Magnetic moments of Co21Pd6Au (P4/mmm)

The starting structure is that of PdCu3 (P4/mmm), with Cu replaced by Co, and the Pd on one of its sites replaced by Au.

Method
VASP relaxed the atoms and the lattice in PBE, with PBE PAW potentials (Co, Pd, Au), a 520 eV cutoff, Gaussian smearing of 0.1 eV and 7×7×1 k-points along the computed cell's own vectors. The spins are collinear and spin–orbit coupling is left out, so no moment has an orbital part. An atom's moment is the part within a sphere round it, so the atoms' moments needn't add up to the cell's. In a test, such moments on V to Ni lay typically 0.2 to 0.4 μB from measured ordered moments.

Computing times, on virtual CPUs of a shared Intel Xeon server
Method | k-points | Work | Runs | Total CPU time
PBE (VASP) | 7×7×1 | 1 cell of 28 atoms, relaxed | 2 | 2.4 h
A total includes any relaxation, mostly from another method's geometry, and further runs for band edges, spin states, other properties or references, whose cells and meshes can differ.

The PBE formation energy is against the pure elements, each relaxed by the same method, and has no fitted corrections. In a test on known compounds, such values lay typically 0.05 eV per atom from measured enthalpies, and over 0.18 in one case of ten.

Results
Property | Method and value
Net spin moment of the 28-atom cell | PBE gives 39.25 μB
Formation energy | PBE gives 0.080 eV/atom
Volume | PBE gives 12.25 Å³ per atom

In PBE the state given has parallel spins, and no gap or one of under 0.1 eV. Its spins started with sizes of 2.5 μB on Co. The crystal was relaxed from a start with parallel spins. No other order was tried, so the true one is left open. The relaxation kept the symmetry of the atoms and their starting spins. Any distortions of under 0.02 Å were then averaged out.

As the formation energy is positive, the crystal is unstable against its elements in this method.

Structure
The crystal is tetragonal, P4/mmm (No. 123), with a = 3.665 Å, c = 25.539 Å. These and the sites are of the conventional cell, and the computed one has 28 atoms.

Element | Site | Position | Spin moment in PBE (μB)
Co | 4i | 0, 1/2, 0.1425 | 1.83
Co | 2g | 0, 0, 0.0714 | 1.85
Co | 2h | 1/2, 1/2, 0.3543 | 1.82
Co | 2g | 0, 0, 0.2148 | 1.83
Co | 4i | 0, 1/2, 0.2845 | 1.82
Co | 4i | 0, 1/2, 0.4264 | 1.79
Co | 1d | 1/2, 1/2, 1/2 | 1.75
Co | 2f | 0, 1/2, 0 | 1.84
Pd | 2g | 0, 0, 0.3557 | 0.25
Pd | 2h | 1/2, 1/2, 0.0712 | 0.26
Pd | 2h | 1/2, 1/2, 0.2134 | 0.26
Au | 1b | 0, 0, 1/2 | 0.08